Sb4Se3S3 (Cm)

Sb4Se3S3 was modelled from Sb2Te3 (R-3m) by replacing Te by S, then replacing 50% of the S by Se in an ordered pattern.

Method
We optimised the atoms and lattice with plane-wave PBE+D3(BJ) in VASP, keeping the symmetry. We then ran the hybrid HSE06 (VASP) and r2SCAN+rVV10 (VASP) on the result.

Computing times, on virtual CPUs of a shared server
Method | k-points | One run
PBE+D3(BJ) (VASP) | 7×4×7 | 3.2 min on 1 CPU
r2SCAN+rVV10 (VASP) | 7×4×7 | 4.5 min on 2 CPUs
HSE06 (VASP) | 4×2×4 | 5.9 min on 6 CPUs
One run is the wall time to compute the 10-atom cell from scratch, at fixed geometry with those k-points, plus any analysis of its bands, orbitals and charges, which differs between methods.

The formation energy's elemental references include the S8 molecule.

Structure
The crystal is monoclinic (Cm). Its primitive cell in JSON:
{"lattice_angstrom": [[-3.9518, 0.0, 0.0], [0.0, -6.8349, -0.0324], [1.9759, 1.1832, 9.2612]], "species": ["Sb", "Sb", "Sb", "Sb", "Se", "Se", "Se", "S", "S", "S"], "fractional": [[0.8974, 0.2977, 0.7949], [0.4048, 0.8013, 0.8095], [0.5991, 0.1939, 0.1982], [0.0987, 0.7089, 0.1974], [0.1835, 0.3966, 0.3671], [0.3123, 0.1001, 0.6246], [0.5007, 0.5006, 0.0015], [0.6768, 0.8978, 0.3535], [0.8272, 0.606, 0.6543], [0.9995, 0.9971, 0.999]]}

Properties
Property | Method and value
Band gap (eV) | PBE+D3(BJ) gives 0.03, HSE06 gives 0.33, r2SCAN+rVV10 gives 0.15
Formation energy (eV/atom) | PBE+D3(BJ) gives −0.301
Volume per atom (Å³) | PBE+D3(BJ) gives 25.00

The PBE+D3(BJ) gap is so narrow that the bands may be crossed or inverted.

Stability
Its PBE+D3(BJ) energy of mixing from Sb2S3 and Sb2Se3 in the R-3m structure is +6 meV/atom.